Relaxed structures: Ti2Co

One point defect at a time was put into Ti2Co: Ti vacancy; Co vacancy; Ti-on-Co antisite. The perfect cell has 24 atoms. Its lattice was held, and the atoms relaxed.

A neutral Ti vacancy in Ti2Co (I4/mcm), 24-atom cell, relaxed in r2SCAN (doubtful: the result may have an error that comes from the set-up or the analysis):
{"group": "Immm", "cell": {"a": 8.26, "b": 8.26, "c": 10.355}, "sites": [["Co", "16o", 0.2492, 0.2444, 0.1226], ["Ti", "2b", 0, 0.5, 0.5], ["Ti", "4e", 0.1679, 0, 0], ["Ti", "4f", 0.1742, 0, 0.5], ["Ti", "4g", 0, 0.3297, 0], ["Ti", "8l", 0, 0.1856, 0.2612], ["Ti", "8m", 0.1822, 0.5, 0.245]]}

A neutral Ti vacancy in Ti2Co (I4/mcm), 24-atom cell, relaxed in PBEsol (doubtful: the result may have an error that comes from the set-up or the analysis):
{"group": "Imm2", "cell": {"a": 8.213, "b": 10.209, "c": 8.213}, "sites": [["Co", "8e", 0.2475, 0.3777, 0.2654], ["Co", "8e", 0.2475, 0.3777, 0.7496], ["Ti", "2a", 0, 0, 0.3428], ["Ti", "2a", 0, 0, 0.6722], ["Ti", "2b", 0, 0.5, 0.5074], ["Ti", "4c", 0.1672, 0, 0.0075], ["Ti", "4c", 0.1723, 0.5, 0.0075], ["Ti", "4d", 0, 0.2611, 0.825], ["Ti", "4d", 0, 0.2611, 0.19], ["Ti", "8e", 0.1777, 0.2433, 0.5075]]}

A neutral Co vacancy in Ti2Co (I4/mcm), 24-atom cell, relaxed in r2SCAN:
{"group": "I422", "cell": {"a": 8.26, "c": 10.355}, "sites": [["Co", "2b", 0, 0, 0.5], ["Co", "4c", 0, 0.5, 0], ["Co", "4d", 0, 0.5, 0.25], ["Co", "4e", 0, 0, 0.2473], ["Ti", "16k", 0.0756, 0.2499, 0.8733], ["Ti", "16k", 0.0784, 0.251, 0.3757]]}

A neutral Co vacancy in Ti2Co (I4/mcm), 24-atom cell, relaxed in PBEsol:
{"group": "I422", "cell": {"a": 8.213, "c": 10.209}, "sites": [["Co", "2b", 0, 0, 0.5], ["Co", "4c", 0, 0.5, 0], ["Co", "4d", 0, 0.5, 0.25], ["Co", "4e", 0, 0, 0.2476], ["Ti", "16k", 0.0783, 0.2485, 0.8741], ["Ti", "16k", 0.0806, 0.2515, 0.3755]]}

A neutral Ti-on-Co antisite in Ti2Co (I4/mcm), 24-atom cell, relaxed in r2SCAN:
{"group": "I422", "cell": {"a": 8.26, "c": 10.355}, "sites": [["Co", "2b", 0, 0, 0.5], ["Co", "4c", 0, 0.5, 0], ["Co", "4d", 0, 0.5, 0.25], ["Co", "4e", 0, 0, 0.2551], ["Ti", "2a", 0, 0, 0], ["Ti", "16k", 0.0768, 0.2474, 0.3763], ["Ti", "16k", 0.0808, 0.2612, 0.8714]]}

A neutral Ti-on-Co antisite in Ti2Co (I4/mcm), 24-atom cell, relaxed in PBEsol:
{"group": "I422", "cell": {"a": 8.213, "c": 10.209}, "sites": [["Co", "2b", 0, 0, 0.5], ["Co", "4c", 0, 0.5, 0], ["Co", "4d", 0, 0.5, 0.25], ["Co", "4e", 0, 0, 0.2562], ["Ti", "2a", 0, 0, 0], ["Ti", "16k", 0.0799, 0.2484, 0.3768], ["Ti", "16k", 0.0829, 0.26, 0.871]]}
